Relaxed structures: CaSi2

One point defect at a time was put into strained CaSi2: Si vacancy; Ca vacancy; C interstitial. The perfect cell has 48 atoms. Its lattice was held, and the atoms relaxed.

CaSi2 (R-3m), under -1.2% of biaxial strain in the (0001) plane, relaxed in PBEsol:
{"group": "R-3m", "cell": {"a": 3.764, "c": 15.741}, "sites": [["Ca", "3a", 0, 0, 0], ["Si", "6c", 0, 0, 0.1978]]}

CaSi2 (R-3m), under -1.2% of biaxial strain in the (0001) plane, relaxed in r2SCAN:
{"group": "R-3m", "cell": {"a": 3.764, "c": 15.93}, "sites": [["Ca", "3a", 0, 0, 0], ["Si", "6c", 0, 0, 0.1971]]}

A neutral Si vacancy in CaSi2 (R-3m), under -1.2% of biaxial strain in the (0001) plane, 48-atom cell, relaxed in PBEsol:
{"group": "R3m", "cell": {"a": 15.055, "c": 15.741}, "sites": [["Ca", "3a", 0, 0, 0.9997], ["Ca", "9b", 0.0002, 0.5001, 0.9997], ["Ca", "9b", 0.0835, 0.167, 0.6665], ["Ca", "9b", 0.1704, 0.0852, 0.3337], ["Ca", "18c", 0.0846, 0.4174, 0.6672], ["Si", "3a", 0, 0, 0.8016], ["Si", "9b", 0.0005, 0.5002, 0.1973], ["Si", "9b", 0.0013, 0.5007, 0.8032], ["Si", "9b", 0.0829, 0.1658, 0.4681], ["Si", "9b", 0.0835, 0.1671, 0.864], ["Si", "9b", 0.1575, 0.0788, 0.1371], ["Si", "9b", 0.167, 0.0835, 0.5308], ["Si", "18c", 0.0004, 0.2508, 0.802], ["Si", "18c", 0.087, 0.4187, 0.8641]]}

A neutral Si vacancy in CaSi2 (R-3m), under -1.2% of biaxial strain in the (0001) plane, 48-atom cell, relaxed in r2SCAN:
{"group": "R3m", "cell": {"a": 15.055, "c": 15.93}, "sites": [["Ca", "3a", 0, 0, 0.0019], ["Ca", "9b", 0.0001, 0.5, 0.9996], ["Ca", "9b", 0.0836, 0.1671, 0.6667], ["Ca", "9b", 0.1712, 0.0856, 0.333], ["Ca", "18c", 0.0847, 0.4171, 0.6673], ["Si", "3a", 0, 0, 0.8028], ["Si", "9b", 0.0006, 0.5003, 0.1962], ["Si", "9b", 0.0012, 0.5006, 0.8038], ["Si", "9b", 0.0828, 0.1656, 0.4685], ["Si", "9b", 0.0834, 0.1669, 0.8636], ["Si", "9b", 0.16, 0.08, 0.1375], ["Si", "9b", 0.1669, 0.0835, 0.5297], ["Si", "18c", 0.0002, 0.2506, 0.803], ["Si", "18c", 0.0864, 0.4183, 0.8633]]}

A neutral Ca vacancy in CaSi2 (R-3m), under -1.2% of biaxial strain in the (0001) plane, 48-atom cell, relaxed in PBEsol:
{"group": "R-3m", "cell": {"a": 15.055, "c": 15.741}, "sites": [["Ca", "9e", 0, 0.5, 0], ["Ca", "18f", 0, 0.2436, 0], ["Ca", "18h", 0.0837, 0.1675, 0.6669], ["Si", "6c", 0, 0, 0.1953], ["Si", "18h", 0.0009, 0.5005, 0.8037], ["Si", "18h", 0.0834, 0.1668, 0.4694], ["Si", "18h", 0.0835, 0.1671, 0.863], ["Si", "36i", 0.0006, 0.2511, 0.8011]]}

A neutral Ca vacancy in CaSi2 (R-3m), under -1.2% of biaxial strain in the (0001) plane, 48-atom cell, relaxed in r2SCAN:
{"group": "R-3m", "cell": {"a": 15.055, "c": 15.93}, "sites": [["Ca", "9e", 0, 0.5, 0], ["Ca", "18f", 0, 0.2429, 0], ["Ca", "18h", 0.0838, 0.1675, 0.6669], ["Si", "6c", 0, 0, 0.1949], ["Si", "18h", 0.001, 0.5005, 0.8045], ["Si", "18h", 0.0834, 0.1668, 0.4703], ["Si", "18h", 0.0835, 0.167, 0.862], ["Si", "36i", 0.0006, 0.2511, 0.8019]]}

A neutral C interstitial in CaSi2 (R-3m), under -1.2% of biaxial strain in the (0001) plane, 48-atom cell, relaxed in PBEsol:
{"group": "R3m", "cell": {"a": 15.055, "c": 15.741}, "sites": [["C", "3a", 0, 0, 0.3078], ["Ca", "3a", 0, 0, 0.0047], ["Ca", "9b", 0.0037, 0.5018, 0.004], ["Ca", "9b", 0.0836, 0.1672, 0.6715], ["Ca", "9b", 0.1681, 0.084, 0.3386], ["Ca", "18c", 0.0013, 0.2516, 0.0039], ["Si", "3a", 0, 0, 0.1952], ["Si", "3a", 0, 0, 0.8072], ["Si", "9b", 0.0008, 0.5004, 0.8074], ["Si", "9b", 0.0836, 0.1671, 0.8681], ["Si", "9b", 0.0842, 0.1683, 0.4753], ["Si", "9b", 0.1671, 0.0836, 0.5353], ["Si", "9b", 0.1672, 0.3344, 0.5372], ["Si", "9b", 0.1703, 0.0851, 0.1348], ["Si", "18c", 0.084, 0.4161, 0.4734], ["Si", "18c", 0.0843, 0.4166, 0.8675]]}

A neutral C interstitial in CaSi2 (R-3m), under -1.2% of biaxial strain in the (0001) plane, 48-atom cell, relaxed in r2SCAN:
{"group": "R3m", "cell": {"a": 15.055, "c": 15.93}, "sites": [["C", "3a", 0, 0, 0.3037], ["Ca", "3a", 0, 0, 0.0044], ["Ca", "9b", 0.0044, 0.5022, 0.0042], ["Ca", "9b", 0.0837, 0.1674, 0.6718], ["Ca", "9b", 0.167, 0.0835, 0.3389], ["Ca", "18c", 0.0014, 0.2518, 0.0039], ["Si", "3a", 0, 0, 0.1934], ["Si", "3a", 0, 0, 0.808], ["Si", "9b", 0.0007, 0.5003, 0.8083], ["Si", "9b", 0.0836, 0.1672, 0.8671], ["Si", "9b", 0.0842, 0.1685, 0.4773], ["Si", "9b", 0.1673, 0.3346, 0.5367], ["Si", "9b", 0.1674, 0.0837, 0.5353], ["Si", "9b", 0.1703, 0.0852, 0.1347], ["Si", "18c", 0.0838, 0.4159, 0.4742], ["Si", "18c", 0.0846, 0.4169, 0.8665]]}
